Relaxed structures: ScTiCu4Al2

One point defect at a time was put into ScTiCu4Al2: Cu-on-Al antisite (8-fold site); Sc vacancy. The perfect cell has 32 atoms. Its lattice was held, and the atoms relaxed.

ScTiCu4Al2 (P4/mmm), relaxed in r2SCAN+rVV10:
{"group": "P4/mmm", "cell": {"a": 4.289, "c": 6.017}, "sites": [["Al", "1b", 0, 0, 0.5], ["Al", "1c", 0.5, 0.5, 0], ["Cu", "4i", 0, 0.5, 0.2625], ["Sc", "1a", 0, 0, 0], ["Ti", "1d", 0.5, 0.5, 0.5]]}

A neutral Cu-on-Al antisite (8-fold site) in ScTiCu4Al2 (P4/mmm), 32-atom cell, relaxed in r2SCAN:
{"group": "I4/mmm", "cell": {"a": 8.602, "c": 12.067}, "sites": [["Al", "2a", 0, 0, 0], ["Al", "4c", 0, 0.5, 0], ["Al", "8f", 0.25, 0.25, 0.25], ["Cu", "2b", 0, 0, 0.5], ["Cu", "16n", 0, 0.2485, 0.1188], ["Cu", "16n", 0, 0.2507, 0.3833], ["Sc", "4d", 0, 0.5, 0.25], ["Sc", "4e", 0, 0, 0.2543], ["Ti", "8h", 0.2496, 0.2496, 0.5]]}

A neutral Cu-on-Al antisite (8-fold site) in ScTiCu4Al2 (P4/mmm), 32-atom cell, relaxed in PBEsol:
{"group": "I4/mmm", "cell": {"a": 8.565, "c": 12.007}, "sites": [["Al", "2a", 0, 0, 0], ["Al", "4c", 0, 0.5, 0], ["Al", "8f", 0.25, 0.25, 0.25], ["Cu", "2b", 0, 0, 0.5], ["Cu", "16n", 0, 0.2485, 0.1191], ["Cu", "16n", 0, 0.2504, 0.383], ["Sc", "4d", 0, 0.5, 0.25], ["Sc", "4e", 0, 0, 0.2543], ["Ti", "8h", 0.2495, 0.2495, 0.5]]}

A neutral Cu-on-Al antisite (8-fold site) in ScTiCu4Al2 (P4/mmm), 32-atom cell, relaxed in r2SCAN+rVV10:
{"group": "I4/mmm", "cell": {"a": 8.578, "c": 12.035}, "sites": [["Al", "2a", 0, 0, 0], ["Al", "4c", 0, 0.5, 0], ["Al", "8f", 0.25, 0.25, 0.25], ["Cu", "2b", 0, 0, 0.5], ["Cu", "16n", 0, 0.2486, 0.1189], ["Cu", "16n", 0, 0.2505, 0.3832], ["Sc", "4d", 0, 0.5, 0.25], ["Sc", "4e", 0, 0, 0.2543], ["Ti", "8h", 0.2495, 0.2495, 0.5]]}

A neutral Sc vacancy in ScTiCu4Al2 (P4/mmm), 32-atom cell, relaxed in r2SCAN:
{"group": "I4/mmm", "cell": {"a": 8.602, "c": 12.067}, "sites": [["Al", "4d", 0, 0.5, 0.25], ["Al", "4e", 0, 0, 0.2496], ["Al", "8h", 0.2499, 0.2499, 0], ["Cu", "16n", 0, 0.2322, 0.1216], ["Cu", "16n", 0, 0.2495, 0.3679], ["Sc", "2b", 0, 0, 0.5], ["Sc", "4c", 0, 0.5, 0], ["Ti", "8f", 0.25, 0.25, 0.25]]}

A neutral Sc vacancy in ScTiCu4Al2 (P4/mmm), 32-atom cell, relaxed in PBEsol:
{"group": "I4/mmm", "cell": {"a": 8.565, "c": 12.007}, "sites": [["Al", "4d", 0, 0.5, 0.25], ["Al", "4e", 0, 0, 0.2496], ["Al", "8h", 0.2499, 0.2499, 0], ["Cu", "16n", 0, 0.2321, 0.1214], ["Cu", "16n", 0, 0.2493, 0.3682], ["Sc", "2b", 0, 0, 0.5], ["Sc", "4c", 0, 0.5, 0], ["Ti", "8f", 0.25, 0.25, 0.25]]}

A neutral Sc vacancy in ScTiCu4Al2 (P4/mmm), 32-atom cell, relaxed in r2SCAN+rVV10:
{"group": "I4/mmm", "cell": {"a": 8.578, "c": 12.035}, "sites": [["Al", "4d", 0, 0.5, 0.25], ["Al", "4e", 0, 0, 0.2497], ["Al", "8h", 0.2499, 0.2499, 0.5], ["Cu", "16n", 0, 0.2313, 0.121], ["Cu", "16n", 0, 0.2494, 0.368], ["Sc", "2b", 0, 0, 0.5], ["Sc", "4c", 0, 0.5, 0], ["Ti", "8f", 0.25, 0.25, 0.25]]}
